Relaxed structures: NdHg

Superlattices of NdHg and NdCd were built with (001) interfaces. Each has n planes of Hg and then n of Cd, and n was varied. Each stands free: its atoms and lattice relaxed, so the two kinds of layer share one in-plane lattice. The two pure crystals are given unstrained, in the same structure.

NdHg (Pm-3m), spin-polarized, relaxed in PBEsol (VASP):
{"group": "Pm-3m", "cell": {"a": 3.777}, "sites": [["Hg", "1b", 0.5, 0.5, 0.5], ["Nd", "1a", 0, 0, 0]]}

NdHg (Pm-3m), spin-polarized, relaxed in LDA+U (our DFT code) (doubtful: the run may have ended in a false, metastable or unconverged electronic or spin state):
{"group": "Pm-3m", "cell": {"a": 3.822}, "sites": [["Hg", "1b", 0.5, 0.5, 0.5], ["Nd", "1a", 0, 0, 0]]}

NdHg (Pm-3m), spin-polarized, relaxed in r2SCAN (our DFT code) (doubtful: the cells may be in different spin or electronic states, so their differences needn't come from the stated change):
{"group": "Pm-3m", "cell": {"a": 3.871}, "sites": [["Hg", "1b", 0.5, 0.5, 0.5], ["Nd", "1a", 0, 0, 0]]}

NdHg (Pm-3m), spin-polarized, relaxed in HISS (our DFT code) (doubtful: the run may have ended in a false, metastable or unconverged electronic or spin state):
{"group": "Pm-3m", "cell": {"a": 3.973}, "sites": [["Hg", "1b", 0.5, 0.5, 0.5], ["Nd", "1a", 0, 0, 0]]}

NdHg (Pm-3m), spin-polarized, relaxed in HSE06 (our DFT code) (doubtful: the run may have ended in a false, metastable or unconverged electronic or spin state):
{"group": "Pm-3m", "cell": {"a": 3.946}, "sites": [["Hg", "1b", 0.5, 0.5, 0.5], ["Nd", "1a", 0, 0, 0]]}

Nd2CdHg (P4/mmm), 1 + 1 superlattice, spin-polarized, relaxed in LDA+U (our DFT code) (doubtful: the run may have ended in a false, metastable or unconverged electronic or spin state):
{"group": "P4/mmm", "cell": {"a": 3.828, "c": 7.72}, "sites": [["Cd", "1c", 0.5, 0.5, 0], ["Hg", "1d", 0.5, 0.5, 0.5], ["Nd", "2g", 0, 0, 0.2551]]}

Nd2CdHg (P4/mmm), 1 + 1 superlattice, spin-polarized, relaxed in r2SCAN (our DFT code) (doubtful: the cells may be in different spin or electronic states, so their differences needn't come from the stated change):
{"group": "P4/mmm", "cell": {"a": 3.87, "c": 7.764}, "sites": [["Cd", "1c", 0.5, 0.5, 0], ["Hg", "1d", 0.5, 0.5, 0.5], ["Nd", "2g", 0, 0, 0.2551]]}

Nd2CdHg (P4/mmm), 1 + 1 superlattice, spin-polarized, relaxed in HISS (our DFT code) (doubtful: the cells may be in different spin or electronic states, so their differences needn't come from the stated change):
{"group": "P4/mmm", "cell": {"a": 3.816, "c": 7.751}, "sites": [["Cd", "1c", 0.5, 0.5, 0], ["Hg", "1d", 0.5, 0.5, 0.5], ["Nd", "2g", 0, 0, 0.2535]]}

Nd2CdHg (P4/mmm), 1 + 1 superlattice, spin-polarized, relaxed in HSE06 (our DFT code) (doubtful: the cells may be in different spin or electronic states, so their differences needn't come from the stated change):
{"group": "P4/mmm", "cell": {"a": 3.811, "c": 7.755}, "sites": [["Cd", "1c", 0.5, 0.5, 0], ["Hg", "1d", 0.5, 0.5, 0.5], ["Nd", "2g", 0, 0, 0.2536]]}

NdCd (Pm-3m), spin-polarized, relaxed in PBEsol (VASP):
{"group": "Pm-3m", "cell": {"a": 3.806}, "sites": [["Cd", "1b", 0.5, 0.5, 0.5], ["Nd", "1a", 0, 0, 0]]}

NdCd (Pm-3m), spin-polarized, relaxed in LDA+U (our DFT code) (doubtful: the run may have ended in a false, metastable or unconverged electronic or spin state):
{"group": "Pm-3m", "cell": {"a": 3.859}, "sites": [["Cd", "1b", 0.5, 0.5, 0.5], ["Nd", "1a", 0, 0, 0]]}

NdCd (Pm-3m), spin-polarized, relaxed in r2SCAN (our DFT code) (doubtful: the cells may be in different spin or electronic states, so their differences needn't come from the stated change):
{"group": "Pm-3m", "cell": {"a": 3.918}, "sites": [["Cd", "1b", 0.5, 0.5, 0.5], ["Nd", "1a", 0, 0, 0]]}

NdCd (Pm-3m), spin-polarized, relaxed in HISS (our DFT code) (doubtful: the run may have ended in a false, metastable or unconverged electronic or spin state):
{"group": "Pm-3m", "cell": {"a": 4.042}, "sites": [["Cd", "1b", 0.5, 0.5, 0.5], ["Nd", "1a", 0, 0, 0]]}

NdCd (Pm-3m), spin-polarized, relaxed in HSE06 (our DFT code) (doubtful: the run may have ended in a false, metastable or unconverged electronic or spin state):
{"group": "Pm-3m", "cell": {"a": 4.008}, "sites": [["Cd", "1b", 0.5, 0.5, 0.5], ["Nd", "1a", 0, 0, 0]]}
